Relaxed structures: GeSi3O8

Biaxial strain was applied to GeSi3O8 in the (0001) plane. Positive strain is tensile. The atoms and the rest of the lattice relaxed, so that the only stress is the imposed one.

GeSi3O8 (P3), unstable to distortion according to a learned potential, relaxed in AM05 (SIESTA):
{"group": "P3", "cell": {"a": 4.985, "c": 8.808}, "sites": [["Ge", "1b", "1/3", "2/3", 0.0603], ["O", "1b", "1/3", "2/3", 0.2577], ["O", "1c", "2/3", "1/3", 0.7484], ["O", "3d", 0.0004, 0.6109, 0.5035], ["O", "3d", 0.3657, 0.015, 0.9951], ["Si", "1b", "1/3", "2/3", 0.4413], ["Si", "1c", "2/3", "1/3", 0.5642], ["Si", "1c", "2/3", "1/3", 0.9322]]}

GeSi3O8 (P3), -2.4% biaxial strain in the (0001) plane, relaxed in PBEsol (VASP):
{"group": "P3", "cell": {"a": 4.961, "c": 8.807}, "sites": [["Ge", "1b", "1/3", "2/3", 0.0623], ["O", "1b", "1/3", "2/3", 0.2575], ["O", "1c", "2/3", "1/3", 0.7485], ["O", "3d", 0.0002, 0.6043, 0.5033], ["O", "3d", 0.3723, 0.0134, 0.995], ["Si", "1b", "1/3", "2/3", 0.4401], ["Si", "1c", "2/3", "1/3", 0.5655], ["Si", "1c", "2/3", "1/3", 0.9313]]}

GeSi3O8 (P3), -2.4% biaxial strain in the (0001) plane, relaxed in AM05 (SIESTA):
{"group": "P3", "cell": {"a": 4.865, "c": 8.875}, "sites": [["Ge", "1b", "1/3", "2/3", 0.0625], ["O", "1b", "1/3", "2/3", 0.2584], ["O", "1c", "2/3", "1/3", 0.7481], ["O", "3d", 0.0003, 0.6272, 0.5037], ["O", "3d", 0.3534, 0.0149, 0.9945], ["Si", "1b", "1/3", "2/3", 0.4405], ["Si", "1c", "2/3", "1/3", 0.5655], ["Si", "1c", "2/3", "1/3", 0.9304]]}

GeSi3O8 (P3), -1.2% biaxial strain in the (0001) plane, relaxed in PBEsol (VASP):
{"group": "P3", "cell": {"a": 5.022, "c": 8.779}, "sites": [["Ge", "1b", "1/3", "2/3", 0.0615], ["O", "1b", "1/3", "2/3", 0.2573], ["O", "1c", "2/3", "1/3", 0.7486], ["O", "3d", 0.0002, 0.5938, 0.5032], ["O", "3d", 0.3798, 0.0133, 0.9951], ["Si", "1b", "1/3", "2/3", 0.4405], ["Si", "1c", "2/3", "1/3", 0.565], ["Si", "1c", "2/3", "1/3", 0.932]]}

GeSi3O8 (P3), -1.2% biaxial strain in the (0001) plane, relaxed in AM05 (SIESTA):
{"group": "P3", "cell": {"a": 4.925, "c": 8.841}, "sites": [["Ge", "1b", "1/3", "2/3", 0.0614], ["O", "1b", "1/3", "2/3", 0.2581], ["O", "1c", "2/3", "1/3", 0.7482], ["O", "3d", 0.0003, 0.6194, 0.5036], ["O", "3d", 0.3595, 0.015, 0.9948], ["Si", "1b", "1/3", "2/3", 0.4409], ["Si", "1c", "2/3", "1/3", 0.5649], ["Si", "1c", "2/3", "1/3", 0.9313]]}

GeSi3O8 (P3), +1.2% biaxial strain in the (0001) plane, relaxed in PBEsol (VASP):
{"group": "P3", "cell": {"a": 5.144, "c": 8.728}, "sites": [["Ge", "1b", "1/3", "2/3", 0.06], ["O", "1b", "1/3", "2/3", 0.257], ["O", "1c", "2/3", "1/3", 0.7488], ["O", "3d", 0.0002, 0.5697, 0.5032], ["O", "3d", 0.3961, 0.013, 0.9954], ["Si", "1b", "1/3", "2/3", 0.4413], ["Si", "1c", "2/3", "1/3", 0.5641], ["Si", "1c", "2/3", "1/3", 0.9332]]}

GeSi3O8 (P3), +1.2% biaxial strain in the (0001) plane, relaxed in AM05 (SIESTA):
{"group": "P3", "cell": {"a": 5.044, "c": 8.778}, "sites": [["Ge", "1b", "1/3", "2/3", 0.0593], ["O", "1b", "1/3", "2/3", 0.2574], ["O", "1c", "2/3", "1/3", 0.7485], ["O", "3d", 0.0004, 0.6018, 0.5035], ["O", "3d", 0.372, 0.015, 0.9954], ["Si", "1b", "1/3", "2/3", 0.4416], ["Si", "1c", "2/3", "1/3", 0.5637], ["Si", "1c", "2/3", "1/3", 0.933]]}

GeSi3O8 (P3), +2.4% biaxial strain in the (0001) plane, relaxed in PBEsol (VASP):
{"group": "P3", "cell": {"a": 5.205, "c": 8.705}, "sites": [["Ge", "1b", "1/3", "2/3", 0.0593], ["O", "1b", "1/3", "2/3", 0.2568], ["O", "1c", "2/3", "1/3", 0.7488], ["O", "3d", 0.0002, 0.5543, 0.5031], ["O", "3d", 0.405, 0.0129, 0.9955], ["Si", "1b", "1/3", "2/3", 0.4416], ["Si", "1c", "2/3", "1/3", 0.5636], ["Si", "1c", "2/3", "1/3", 0.9338]]}

GeSi3O8 (P3), +2.4% biaxial strain in the (0001) plane, relaxed in AM05 (SIESTA):
{"group": "P3", "cell": {"a": 5.104, "c": 8.751}, "sites": [["Ge", "1b", "1/3", "2/3", 0.0583], ["O", "1b", "1/3", "2/3", 0.257], ["O", "1c", "2/3", "1/3", 0.7486], ["O", "3d", 0.0004, 0.5919, 0.5034], ["O", "3d", 0.3787, 0.0149, 0.9957], ["Si", "1b", "1/3", "2/3", 0.4419], ["Si", "1c", "2/3", "1/3", 0.5632], ["Si", "1c", "2/3", "1/3", 0.9338]]}

GeSi3O8 (P3), +2.4% biaxial strain in the (0001) plane, other dimensions held, relaxed in PBEsol (VASP):
{"group": "P3", "cell": {"a": 5.205, "c": 8.753}, "sites": [["Ge", "1b", "1/3", "2/3", 0.0601], ["O", "1b", "1/3", "2/3", 0.257], ["O", "1c", "2/3", "1/3", 0.7488], ["O", "3d", 0.0002, 0.5524, 0.5032], ["O", "3d", 0.4063, 0.0127, 0.9953], ["Si", "1b", "1/3", "2/3", 0.4413], ["Si", "1c", "2/3", "1/3", 0.5642], ["Si", "1c", "2/3", "1/3", 0.9332]]}

GeSi3O8 (P3), +2.4% biaxial strain in the (0001) plane, other dimensions held, relaxed in AM05 (SIESTA):
{"group": "P3", "cell": {"a": 5.104, "c": 8.808}, "sites": [["Ge", "1b", "1/3", "2/3", 0.0593], ["O", "1b", "1/3", "2/3", 0.2573], ["O", "1c", "2/3", "1/3", 0.7486], ["O", "3d", 0.0004, 0.5905, 0.5035], ["O", "3d", 0.3798, 0.0146, 0.9954], ["Si", "1b", "1/3", "2/3", 0.4414], ["Si", "1c", "2/3", "1/3", 0.5638], ["Si", "1c", "2/3", "1/3", 0.933]]}
